Orthorhombic BaTlVO4 from first principles

The starting structure is Materials Project mp-541006.

Method
VASP relaxed the atoms and the lattice in PBE+U, with PBE PAW potentials (O, V_pv, Ba_sv_GW, Tl_d), a 520 eV cutoff, Gaussian smearing of 0.05 eV, U = 3.25 eV on V d and 3×4×2 k-points along the computed cell's own vectors. r2SCAN was run once at that geometry, with no U, from the same starting spins. The spins are collinear and spin–orbit coupling is left out, so no moment has an orbital part. An atom's moment is the part within a sphere round it, so the atoms' moments needn't add up to the cell's.

Computing times, on virtual CPUs of a shared Intel Xeon server
Method | k-points | Work | Runs | Total CPU time
PBE+U (VASP) | 3×4×2 | 1 cell of 28 atoms, relaxed | 4 | 3.5 h
r2SCAN (VASP) | 3×4×2 | 1 cell of 28 atoms, fixed geometry | 1 | 1.7 h
A total includes any relaxation, mostly from another method's geometry, and further runs for band edges, spin states, other properties or references, whose cells and meshes can differ.

The PBE+U formation energy is against the pure elements, each relaxed by the same method but with no U on V. It includes the fitted corrections of Wang et al. (2021) that the Materials Project uses: −0.687 eV for each O and −1.700 eV for each V. In a test on known compounds, such values lay typically 0.05 eV per atom from measured enthalpies, and over 0.18 in one case of ten. It doesn't show whether the crystal is stable against other compounds.

Structure
The crystal is orthorhombic, Pnma (No. 62), with a = 7.984 Å, b = 6.032 Å, c = 10.577 Å. These and the sites are of the conventional cell, and the computed one has 28 atoms.

Element | Site | Position | Spin moment in PBE+U (μB) | Spin moment in r2SCAN (μB)
O | 4c | 0.2030, 1/4, 0.5745 | 0.00 | 0.00
O | 4c | 0.4973, 1/4, 0.4314 | 0.00 | 0.00
O | 8d | 0.2179, 0.0080, 0.3411 | 0.00 | 0.00
V | 4c | 0.2804, 1/4, 0.4193 | 0.00 | 0.00
Ba | 4c | 0.0009, 1/4, 0.7957 | 0.00 | 0.00
Tl | 4c | 0.3269, 1/4, 0.0716 | 0.00 | 0.00

Results
Net spin moment of the 28-atom cell: PBE+U gives 0.00 μB, r2SCAN gives 0.01 μB
Formation energy: PBE+U gives −2.540 eV/atom
Volume: PBE+U gives 18.19 Å³ per atom

In PBE+U the state given has no atom with a moment of 0.1 μB or more, and a gap at the computed k-points. Its spins started with sizes of 3 μB on V. The crystal was first relaxed from a start with parallel spins, and two other patterns of signs were then tried at that geometry. Both ended with much the same moments as the first. An order that wasn't tried may lie lower. The relaxation kept the symmetry of the atoms and their starting spins. Any distortions of under 0.02 Å were then averaged out.

Experiment
The measured lattice constant a is 7.889 Å (Crystallography Open Database entry 2002531, 1992), while PBE+U gives 7.984 Å. The measured lattice constant b is 5.8894 Å (Crystallography Open Database entry 2002531, 1992), while PBE+U gives 6.032 Å. The measured lattice constant c is 10.3969 Å (Crystallography Open Database entry 2002531, 1992), while PBE+U gives 10.577 Å.